Sr2Rh4ZnSn3 (P-4m2)

The starting structure is a calculated one from the Alexandria database (agm004526800).

Method
We optimised the atoms and lattice with plane-wave r2SCAN in our DFT code, keeping the symmetry. For comparison we relaxed it with PBEsol (our DFT code), the machine-learned potential PET-OMat-S and the hybrid HSE06 (our DFT code).

Computing times, on virtual CPUs of a shared AMD EPYC server
Method | k-points | One run
r2SCAN (our DFT code) | 7×7×3 | 74 s on 1 CPU
r2SCAN (VASP) | 7×7×3 | not given
PBEsol (our DFT code) | 7×7×3 | 34 s on 1 CPU
OFR2 (VASP) | 7×7×3 | not given
r2SCAN (our DFT code, second run) | 7×7×3 | 41 s on 1 CPU
HSE06 (our DFT code) | 7×7×3 | 54 s on 6 CPUs
PET-OMat-S | n/a | under 1 s on 1 CPU
PBEsol+DMFT (w2dynamics) | 8×8×4 | not given
One run is the wall time to compute the 10-atom cell from scratch, at fixed geometry with those k-points, plus any analysis of its bands, orbitals and charges, which differs between methods. DMFT's k-points and times are for primitive cells, which can have fewer atoms, and one run covers its bands and all the iterations of its loop.

HSE06 tends to make a metal's bands too wide and its moments too large, so a GGA is often nearer to measurement. The density of states is a broadened average over interpolated bands, and can be 20% or more from the value at the Fermi level itself. The k-mesh alone can make changes of about 3% in the density of states, so its trend here is hardly resolved.

Structure
Tetragonal, P-4m2 (No. 115), with a = 4.480 Å, c = 10.661 Å
Zn 1c (1/2, 1/2, 1/2)
Sr 2g (0, 1/2, 0.2507)
Rh 1a (0, 0, 0), 1b (1/2, 1/2, 0), 2g (1/2, 0, 0.3759)
Sn 1d (0, 0, 1/2), 2g (1/2, 0, 0.1285)

Properties
Property | Method and value
Formation energy (eV/atom) | r2SCAN gives −0.639, PBEsol gives −0.577, PET-OMat-S gives −0.588, HSE06 gives −0.719
Bulk modulus (GPa) | PBEsol gives 103, PET-OMat-S gives 89, HSE06 gives 100
Density of states within 0.4 eV of E_F (states/eV per atom) | r2SCAN gives 0.45, PBEsol gives 0.47, HSE06 gives 0.36
Shear modulus (GPa) | PBEsol gives 31, PET-OMat-S gives 27, HSE06 gives 32

Local-orbital rev-vdW-DF2 in the program CP2K disagrees on the formation energy, giving −0.364 eV/atom.

Stability
At 0 K, PBEsol finds no imaginary vibration at the zone centre.